Computed properties of MgMn2SeTe2 (C2/m)

MgMn2SeTe2 was modelled from MgCd2SeTe2 (Immm; itself made from CdTe by substitution) by replacing Cd by Mn.

Method
We optimised the atoms and lattice with plane-wave PBEsol in our DFT code, keeping the symmetry. We then ran the hybrid HSE06 (VASP) and LDA+U+SOC (VASP; U = 4.5 eV on Mn d) on the result.

Computing times, on virtual CPUs of a shared AMD EPYC server
Method | k-points | One run
PBEsol (our DFT code) | 5×4×5 | 79 s on 1 CPU
LDA+U+SOC (VASP) | 5×4×5 | not given
r2SCAN (our DFT code) | 5×4×5 | 65 s on 2 CPUs
mTASK (VASP) | 5×4×5 | not given
B3LYP (our DFT code) | 3×3×3 | 84 s on 4 CPUs
HSE06 (VASP) | 3×2×3 | not given
PBEsol+DMFT (w2dynamics) | 10×10×10 | not given
One run is the wall time to compute the 12-atom cell from scratch, at fixed geometry with those k-points, plus any analysis of its bands, orbitals and charges, which differs between methods. Semilocal runs correct the energies, forces and stresses of B3LYP (our DFT code) for a coarse k-mesh, and a single run's time leaves them out. DMFT's k-points and times are for primitive cells, which can have fewer atoms, and one run covers its bands and all the iterations of its loop.

The relaxed crystal lies within 0.1 Å of the higher symmetry Immm. In a test of crystals so near a higher symmetry, about one in twenty had stopped over 1 meV per atom short of its minimum. The formation energy's elemental references include antiferromagnetic fcc Mn. Bulk MgMn2SeTe2 was computed with one antiparallel order, which can lower its symmetry. At its relaxed geometry under PBEsol, the parallel order ends about 105 meV per magnetic atom higher, and no other order was tried.

Structure
The crystal is monoclinic (C2/m). Its 12-atom cell in POSCAR format:
MgMn2SeTe2
1.0
3.9668 -5.5676 0
3.9974 5.5894 0
-1.9834 2.7838 5.9788
Mg Se Mn Te
2 2 4 4
Direct
0 0 0
0.5 0.5 0
0.75 0.25 0
0.25 0.75 0
0.352 0 0.704
0.648 0 0.296
0.852 0.5 0.704
0.148 0.5 0.296
0.574 0.75 0.648
0.426 0.25 0.352
0.074 0.25 0.648
0.926 0.75 0.352

Properties
Property | Method and value
Band gap (eV) | PBEsol gives 0.20, HSE06 gives 1.05, LDA+U+SOC gives 0.29
Formation energy (eV/atom) | PBEsol gives −0.337
Volume per atom (Å³) | PBEsol gives 22.14
Bulk modulus (GPa) | PBEsol gives 59

The PBEsol gap is so narrow that the bands may be crossed or inverted. r2SCAN in our DFT code disagrees on the formation energy, giving −0.799 eV/atom. mTASK in the program VASP disagrees on the band gap, giving 1.76 eV. Dynamical mean-field theory (PBEsol+DMFT in w2dynamics; U = 6 eV and J = 0.76 eV on Mn d; a static U of 3 eV on Se p and 2 eV on Te p) describes the paramagnet at 600 K. Such results depend on U and J, and a gap is typically 0.6 eV off. The paramagnet is an insulator, whose states are 19% Mn d just below the gap and 8% just above. It has a gap of about 0.8 eV and unscreened d moments of up to 4.8 μB.

Stability
At 0 K, PBEsol finds no imaginary vibration at the zone centre.